Relaxed structures: InGa3P4

In InGa3P4, every Ga atom was replaced by B or Al. Each began in the structure of InGa3P4, and the atoms and the lattice relaxed within its symmetry.

Al3InP4 (P-43m), held on the lattice of InGa3P4, relaxed in PBEsol (VASP):
{"group": "P-43m", "cell": {"a": 5.548}, "sites": [["Al", "3c", 0, 0.5, 0.5], ["In", "1a", 0, 0, 0], ["P", "4e", 0.2608, 0.2608, 0.7392]]}
